Relaxed structures: ScTaPd6

A uniaxial stress strained ScTaPd6 along [110]. Positive strain is tensile. The atoms and the rest of the lattice relaxed, so that the only stress is the imposed one.

ScTaPd6 (P4/mmm), -3% uniaxial strain along [110], relaxed in PBEsol (VASP):
{"group": "Cmmm", "cell": {"a": 5.378, "b": 5.564, "c": 7.967}, "sites": [["Pd", "2b", 0, 0.5, 0], ["Pd", "2c", 0, 0.5, 0.5], ["Pd", "8m", 0.25, 0.25, 0.2429], ["Sc", "2d", 0, 0, 0.5], ["Ta", "2a", 0, 0, 0]]}

ScTaPd6 (P4/mmm), -1.5% uniaxial strain along [110], relaxed in PBEsol (VASP):
{"group": "Cmmm", "cell": {"a": 5.461, "b": 5.554, "c": 7.916}, "sites": [["Pd", "2b", 0, 0.5, 0], ["Pd", "2c", 0, 0.5, 0.5], ["Pd", "8m", 0.25, 0.25, 0.2428], ["Sc", "2d", 0, 0, 0.5], ["Ta", "2a", 0, 0, 0]]}

ScTaPd6 (P4/mmm), +1.5% uniaxial strain along [110], relaxed in PBEsol (VASP):
{"group": "Cmmm", "cell": {"a": 5.536, "b": 5.628, "c": 7.809}, "sites": [["Pd", "2b", 0, 0.5, 0], ["Pd", "2c", 0, 0.5, 0.5], ["Pd", "8m", 0.25, 0.25, 0.2424], ["Sc", "2d", 0, 0, 0.5], ["Ta", "2a", 0, 0, 0]]}

ScTaPd6 (P4/mmm), +3% uniaxial strain along [110], relaxed in PBEsol (VASP):
{"group": "Cmmm", "cell": {"a": 5.527, "b": 5.711, "c": 7.753}, "sites": [["Pd", "2b", 0, 0.5, 0], ["Pd", "2c", 0, 0.5, 0.5], ["Pd", "8m", 0.25, 0.25, 0.2422], ["Sc", "2d", 0, 0, 0.5], ["Ta", "2a", 0, 0, 0]]}

ScTaPd6 (P4/mmm), +3% uniaxial strain along [110], other dimensions held, relaxed in PBEsol (VASP):
{"group": "Cmmm", "cell": {"a": 5.545, "b": 5.711, "c": 7.863}, "sites": [["Pd", "2b", 0, 0.5, 0], ["Pd", "2c", 0, 0.5, 0.5], ["Pd", "8m", 0.25, 0.25, 0.2414], ["Sc", "2d", 0, 0, 0.5], ["Ta", "2a", 0, 0, 0]]}
